Relaxed structures: YMo6Se8

One point defect at a time was put into YMo6Se8: Mo-on-Se antisite (next to 4 Mo); Mo vacancy; Y interstitial. The perfect cell has 30 atoms. Its lattice was held, and the atoms relaxed.

YMo6Se8 (R-3), relaxed in r2SCAN+rVV10:
{"group": "R-3", "cell": {"a": 9.442, "c": 11.802}, "sites": [["Mo", "18f", 0.0174, 0.847, 0.406], ["Se", "6c", 0, 0, 0.2369], ["Se", "18f", 0.0072, 0.3785, 0.7495], ["Y", "3a", 0, 0, 0]]}

A neutral Mo-on-Se antisite (next to 4 Mo) in YMo6Se8 (R-3), 30-atom cell, relaxed in r2SCAN:
30
Lattice="4.7589 -8.2426 0 -9.5177 0 0 -4.7589 2.7475 -7.8819" pbc="T T T"
Mo -7.88 -0.063 -7.071
Mo -10.154 1.495 -7.089
Mo -10.362 -1.21 -7.01
Se -8.32 -2.796 -6.932
Se -3.008 0.327 -6.904
Mo -3.057 -5.914 -6.659
Se -4.705 -2.842 -6.75
Se -0.235 -5.457 -5.187
Se -5.995 -5.431 -4.896
Se -1.797 -2.369 -4.902
Se -6.503 -0.376 -4.891
Mo -8.865 -1.355 -4.827
Mo -11.022 0.167 -4.826
Mo -8.635 1.306 -4.67
Y -4.851 -2.761 -3.953
Mo -0.917 -6.733 -3.116
Mo 1.475 -5.636 -3.103
Mo -0.666 -4.095 -3.067
Se -3.602 -0.033 -3.06
Se -7.714 -3.08 -2.983
Se -3.042 -5.087 -2.934
Se -9.592 -0.085 -2.743
Se -4.721 -2.731 -1.144
Se -6.544 0.284 -1.051
Mo 0.602 -6.946 -0.937
Se 2.977 -5.934 -0.929
Mo -1.528 -5.376 -0.853
Mo 0.891 -4.29 -0.867
Se -1.153 -2.727 -0.922
Y -4.325 -8.172 -0.012

A neutral Mo-on-Se antisite (next to 4 Mo) in YMo6Se8 (R-3), 30-atom cell, relaxed in PBEsol:
30
Lattice="4.6615 -8.0739 0 -9.323 0 0 -4.6615 2.6913 -7.8344" pbc="T T T"
Mo -9.966 1.493 -7.057
Mo -10.187 -1.212 -6.984
Mo -7.703 -0.06 -7.045
Se -8.158 -2.764 -6.865
Se -2.985 0.335 -6.827
Mo -2.969 -5.725 -6.652
Se -4.614 -2.775 -6.712
Se -0.193 -5.346 -5.127
Se -5.878 -5.282 -4.896
Se -1.792 -2.342 -4.893
Se -6.343 -0.386 -4.891
Mo -8.677 -1.361 -4.782
Mo -10.831 0.182 -4.775
Mo -8.427 1.31 -4.648
Y -4.63 -2.754 -3.936
Mo -0.929 -6.617 -3.11
Mo 1.485 -5.536 -3.096
Mo -0.649 -3.972 -3.062
Se -3.538 -0.067 -3.013
Se -2.997 -4.975 -2.873
Se -7.522 -3.009 -2.944
Se -9.384 -0.073 -2.739
Se -4.644 -2.679 -1.14
Se -6.459 0.274 -1.067
Mo 0.593 -6.848 -0.904
Se 2.945 -5.835 -0.941
Se -1.12 -2.631 -0.945
Mo -1.53 -5.251 -0.821
Mo 0.908 -4.175 -0.841
Y -4.327 -8.039 -0.011

A neutral Mo-on-Se antisite (next to 4 Mo) in YMo6Se8 (R-3), 30-atom cell, relaxed in r2SCAN+rVV10:
30
Lattice="4.7208 -8.1767 0 -9.4416 0 0 -4.7208 2.7256 -7.8679" pbc="T T T"
Mo -7.811 -0.055 -7.061
Mo -10.08 1.489 -7.083
Mo -10.288 -1.212 -7.001
Se -8.246 -2.787 -6.909
Se -3.003 0.329 -6.881
Se -4.664 -2.821 -6.737
Mo -3.011 -5.835 -6.643
Se -0.24 -5.414 -5.179
Se -5.958 -5.367 -4.903
Se -1.798 -2.364 -4.899
Se -6.434 -0.379 -4.894
Mo -8.79 -1.351 -4.817
Mo -10.945 0.17 -4.816
Mo -8.561 1.312 -4.663
Y -4.759 -2.746 -3.947
Mo -0.918 -6.687 -3.112
Mo 1.473 -5.595 -3.1
Mo -0.662 -4.051 -3.062
Se -7.637 -3.046 -2.97
Se -3.571 -0.052 -3.045
Se -3.035 -5.043 -2.908
Se -9.512 -0.079 -2.745
Se -4.688 -2.714 -1.143
Se -6.512 0.269 -1.059
Mo 0.598 -6.907 -0.928
Se 2.973 -5.899 -0.93
Mo 0.894 -4.25 -0.861
Se -1.143 -2.681 -0.928
Mo -1.523 -5.332 -0.843
Y -4.329 -8.121 -0.018

A neutral Mo vacancy in YMo6Se8 (R-3), 30-atom cell, relaxed in r2SCAN:
29
Lattice="4.7589 -8.2426 0 -9.5177 0 0 -4.7589 2.7475 -7.8819" pbc="T T T"
Y -4.759 2.537 -7.852
Mo -10.393 -1.189 -7.021
Mo -8.017 -0.097 -7.016
Se -2.912 -5.814 -6.932
Se -8.345 -2.76 -6.933
Se -12.478 0.347 -6.919
Se -4.778 -2.739 -6.723
Se 0.045 -5.47 -5.073
Se -5.962 -5.51 -4.947
Se -1.8 -2.403 -4.9
Se -6.514 -0.36 -4.916
Mo -8.878 -1.361 -4.826
Mo -11.033 0.158 -4.826
Mo -8.629 1.254 -4.825
Y -4.914 -3.101 -3.883
Mo -0.863 -6.751 -3.102
Mo 1.556 -5.596 -3.053
Mo -0.632 -4.103 -3.062
Se -2.989 -5.138 -2.97
Se -3.548 0.013 -3.026
Se -7.723 -3.021 -2.946
Se -9.524 0.033 -2.804
Se -4.772 -2.626 -1.082
Se -1.221 -2.715 -0.959
Se -6.546 0.323 -1.044
Mo 0.657 -6.86 -0.889
Se -6.505 -5.805 -0.933
Mo -1.529 -5.383 -0.832
Mo 0.887 -4.227 -0.834

A neutral Mo vacancy in YMo6Se8 (R-3), 30-atom cell, relaxed in PBEsol:
29
Lattice="4.6615 -8.0739 0 -9.323 0 0 -4.6615 2.6913 -7.8344" pbc="T T T"
Y -4.666 2.643 -7.814
Mo -10.212 -1.182 -6.994
Mo -7.822 -0.12 -6.989
Se -2.858 -5.686 -6.879
Se -8.171 -2.76 -6.852
Se -12.251 0.372 -6.862
Se -4.657 -2.695 -6.689
Se -5.843 -5.373 -4.957
Se 0.022 -5.371 -5.046
Se -1.807 -2.38 -4.901
Se -6.347 -0.393 -4.904
Mo -8.7 -1.382 -4.769
Mo -10.852 0.17 -4.775
Mo -8.423 1.242 -4.776
Y -4.782 -2.952 -3.878
Mo -0.886 -6.635 -3.093
Mo 1.555 -5.5 -3.07
Mo -0.633 -3.984 -3.066
Se -3.481 -0.037 -2.975
Se -2.962 -5.026 -2.909
Se -7.543 -2.949 -2.91
Se -9.332 0.019 -2.785
Se -4.68 -2.573 -1.075
Se -6.328 -5.705 -0.968
Se -1.189 -2.63 -0.979
Se -6.399 0.262 -1.029
Mo 0.662 -6.759 -0.867
Mo -1.523 -5.26 -0.813
Mo 0.899 -4.114 -0.815

A neutral Mo vacancy in YMo6Se8 (R-3), 30-atom cell, relaxed in r2SCAN+rVV10:
29
Lattice="4.7208 -8.1767 0 -9.4416 0 0 -4.7208 2.7256 -7.8679" pbc="T T T"
Y -4.718 2.622 -7.843
Mo -10.323 -1.189 -7.011
Mo -7.944 -0.1 -7.007
Se -2.889 -5.758 -6.911
Se -8.275 -2.77 -6.908
Se -12.392 0.356 -6.903
Se -4.732 -2.721 -6.714
Se 0.035 -5.438 -5.064
Se -5.913 -5.448 -4.95
Se -1.809 -2.405 -4.902
Se -6.443 -0.373 -4.916
Mo -8.809 -1.366 -4.813
Mo -10.963 0.158 -4.815
Mo -8.557 1.248 -4.812
Y -4.84 -3.002 -3.884
Mo -0.868 -6.711 -3.095
Mo 1.55 -5.561 -3.058
Mo -0.634 -4.066 -3.058
Se -3.522 -0.026 -3.011
Se -2.988 -5.099 -2.947
Se -7.648 -2.992 -2.938
Se -9.454 0.026 -2.8
Se -4.739 -2.605 -1.074
Se -1.207 -2.676 -0.96
Se -6.496 0.285 -1.039
Mo 0.657 -6.821 -0.886
Se -6.428 -5.772 -0.948
Mo -1.524 -5.344 -0.827
Mo 0.888 -4.189 -0.832

A neutral Y interstitial in YMo6Se8 (R-3), 30-atom cell, relaxed in r2SCAN:
31
Lattice="4.7589 -8.2426 0 -9.5177 0 0 -4.7589 2.7475 -7.8819" pbc="T T T"
Se -8.555 -2.517 -7.343
Mo -10.499 -1.098 -7.056
Mo -8 -0.017 -7.029
Mo -10.164 1.499 -6.854
Se -2.981 -5.706 -6.779
Se -3.037 0.469 -6.846
Se -4.76 -2.646 -6.665
Y -7.127 -4.096 -5.889
Se 0.023 -5.536 -5.107
Se -1.755 -2.475 -4.992
Mo -8.847 -1.439 -4.918
Se -6.457 -0.407 -4.927
Mo -11.012 0.077 -4.744
Mo -8.513 1.158 -4.716
Se -5.697 -5.664 -4.428
Y -4.362 -2.47 -3.849
Mo -0.615 -4.107 -3.113
Se -7.648 -3.1 -3.11
Mo -0.856 -6.752 -2.997
Mo 1.539 -5.652 -3.019
Se -2.951 -5.11 -2.975
Se -3.487 0.002 -2.852
Se -9.399 -0.166 -2.783
Se -4.854 -2.522 -1.108
Se -1.249 -2.69 -1.038
Se 2.975 -5.819 -0.915
Mo -1.515 -5.278 -0.871
Mo 0.88 -4.178 -0.894
Se -1.847 -7.83 -0.781
Mo 0.638 -6.822 -0.777
Y -0.378 -0.217 -0.042

A neutral Y interstitial in YMo6Se8 (R-3), 30-atom cell, relaxed in PBEsol:
31
Lattice="4.6615 -8.0739 0 -9.323 0 0 -4.6615 2.6913 -7.8344" pbc="T T T"
Se -8.421 -2.488 -7.312
Mo -10.332 -1.077 -7.044
Mo -7.791 -0.025 -7.003
Se -3.001 0.506 -6.774
Mo -9.952 1.522 -6.813
Se -2.88 -5.574 -6.697
Se -4.634 -2.565 -6.643
Y -6.981 -4.009 -5.851
Se -0.005 -5.45 -5.058
Se -1.759 -2.441 -5.005
Mo -8.671 -1.463 -4.888
Se -6.299 -0.446 -4.927
Mo -10.832 0.084 -4.698
Mo -8.291 1.136 -4.658
Se -5.54 -5.527 -4.389
Y -4.335 -2.44 -3.834
Mo -0.61 -3.986 -3.12
Se -7.453 -3.031 -3.067
Mo -0.878 -6.649 -2.988
Mo 1.538 -5.558 -3.027
Se -2.915 -4.982 -2.927
Se -9.216 -0.19 -2.777
Se -3.423 -0.03 -2.802
Se -1.215 -2.603 -1.065
Se -4.745 -2.443 -1.09
Se -6.385 -5.725 -0.94
Mo 0.901 -4.058 -0.879
Se -1.847 -7.675 -0.8
Mo -1.515 -5.148 -0.84
Mo 0.632 -6.721 -0.747
Y -0.305 -0.192 -0.033

A neutral Y interstitial in YMo6Se8 (R-3), 30-atom cell, relaxed in r2SCAN+rVV10:
{"group": "P-1", "cell": {"a": 9.442, "b": 9.442, "c": 9.572, "alpha": 60.45, "beta": 60.45, "gamma": 60.0}, "sites": [["Mo", "2i", 0.069, 0.8726, 0.8632], ["Mo", "2i", 0.1165, 0.8012, 0.1487], ["Mo", "2i", 0.2022, 0.058, 0.8663], ["Mo", "2i", 0.3133, 0.4128, 0.6492], ["Mo", "2i", 0.3607, 0.7001, 0.3776], ["Mo", "2i", 0.4457, 0.6138, 0.6456], ["Se", "2i", 0.001, 0.622, 0.1293], ["Se", "2i", 0.1273, 0.6918, 0.6861], ["Se", "2i", 0.1429, 0.1285, 0.5993], ["Se", "2i", 0.2318, 0.5027, 0.388], ["Se", "2i", 0.2391, 0.0045, 0.1468], ["Se", "2i", 0.3771, 0.7357, 0.886], ["Se", "2i", 0.3934, 0.3451, 0.8935], ["Se", "2i", 0.4856, 0.8897, 0.3798], ["Y", "1b", 0, 0, 0.5], ["Y", "2i", 0.2801, 0.2762, 0.2414]]}
